Relaxed structures: MoPtTe4

In MoPtTe4, every Mo atom was replaced by Ti, Sn or Hf. Each began in the structure of MoPtTe4, and the atoms and the lattice relaxed within its symmetry.

MoPtTe4 (P2/m), unstable to distortion according to a learned potential, relaxed in rev-vdW-DF2 (VASP):
{"group": "P2/m", "cell": {"a": 5.796, "b": 3.749, "c": 7.131, "beta": 92.47}, "sites": [["Mo", "1f", 0, 0.5, 0.5], ["Pt", "1a", 0, 0, 0], ["Te", "2m", 0.2679, 0, 0.3318], ["Te", "2n", 0.2526, 0.5, 0.8304]]}

TiPtTe4 (P2/m), unstable to distortion according to a learned potential, relaxed in rev-vdW-DF2 (VASP):
{"group": "P2/m", "cell": {"a": 5.995, "b": 3.947, "c": 6.758, "beta": 90.48}, "sites": [["Pt", "1a", 0, 0, 0], ["Te", "2m", 0.2695, 0, 0.6694], ["Te", "2n", 0.252, 0.5, 0.1617], ["Ti", "1f", 0, 0.5, 0.5]]}

SnPtTe4 (P2/m), relaxed in rev-vdW-DF2 (VASP):
{"group": "P2/m", "cell": {"a": 5.468, "b": 4.17, "c": 7.331, "beta": 90.77}, "sites": [["Pt", "1a", 0, 0, 0], ["Sn", "1f", 0, 0.5, 0.5], ["Te", "2m", 0.298, 0, 0.3052], ["Te", "2n", 0.2665, 0.5, 0.8594]]}

HfPtTe4 (P2/m), held on the lattice of MoPtTe4, relaxed in rev-vdW-DF2 (VASP):
{"group": "P2/m", "cell": {"a": 5.795, "b": 3.749, "c": 7.131, "beta": 92.45}, "sites": [["Hf", "1f", 0, 0.5, 0.5], ["Pt", "1a", 0, 0, 0], ["Te", "2m", 0.296, 0, 0.3307], ["Te", "2n", 0.2606, 0.5, 0.85]]}
